Relaxed structures: La3In2

In La3In2, a fraction x of the La atoms was replaced by Ce. Every composition used one cell of 5 atoms with 3 of these sites, and the atoms and the lattice relaxed.

La3In2 (Immm), relaxed in PBEsol (VASP):
{"group": "Immm", "cell": {"a": 5.259, "b": 7.369, "c": 7.868}, "sites": [["In", "4h", 0, 0.1984, 0.5], ["La", "2a", 0, 0, 0], ["La", "4j", 0, 0.5, 0.1938]]}
